Trigonal MgRh2Zn3Si2 from first principles

The starting structure is a calculated one from the Open Quantum Materials Database.

Structure relaxed by r2SCAN in the program VASP. Relaxed separately: the machine-learned potential PET-OMat-S.

Computing times, on virtual CPUs of a shared Intel Xeon server
Method | k-points | One run
r2SCAN (VASP) | 11×11×5 | not given
r2SCAN (GPAW) | 11×11×5 | 3.5 min on 8 CPUs
OFR2 (VASP) | 11×11×5 | not given
TPSS (VASP) | 11×11×5 | not given
HSE06 (VASP) | 10×10×4 | not given
PET-OMat-S | n/a | under 1 s on 1 CPU
One run is the wall time to compute the 8-atom cell from scratch, at fixed geometry with those k-points, plus any analysis of its bands, orbitals and charges, which differs between methods. HSE06 (VASP) takes its exact exchange from every second k-point along each axis.

The density of states is a broadened average over interpolated bands, and can be 20% or more from the value at the Fermi level itself.

Property | r2SCAN | PET-OMat-S
Formation energy (eV/atom) | −0.496 | −0.453
Volume per atom (Å³) | 14.91 | 15.33
Bulk modulus (GPa) | n/a | 116
Density of states at E_F (states/eV per atom) | 0.17 | n/a

It has no band gap in r2SCAN. It has none in HSE06 either.

At 0 K, PET-OMat-S finds no imaginary vibration in a supercell of 32 atoms.

data_MgRh2Zn3Si2
_symmetry_space_group_name_H-M 'P3m1'
_symmetry_Int_Tables_number 156
_cell_length_a 4.062
_cell_length_b 4.062
_cell_length_c 8.348
_cell_angle_alpha 90
_cell_angle_beta 90
_cell_angle_gamma 120
loop_
_atom_site_label
_atom_site_fract_x
_atom_site_fract_y
_atom_site_fract_z
Mg1 0 0 0.0001
Si1 0.6667 0.3333 0.3201
Si2 0.6667 0.3333 0.813
Zn1 0 0 0.6473
Zn2 0.3333 0.6667 0.1619
Zn3 0.3333 0.6667 0.5015
Rh1 0 0 0.3297
Rh2 0.3333 0.6667 0.8217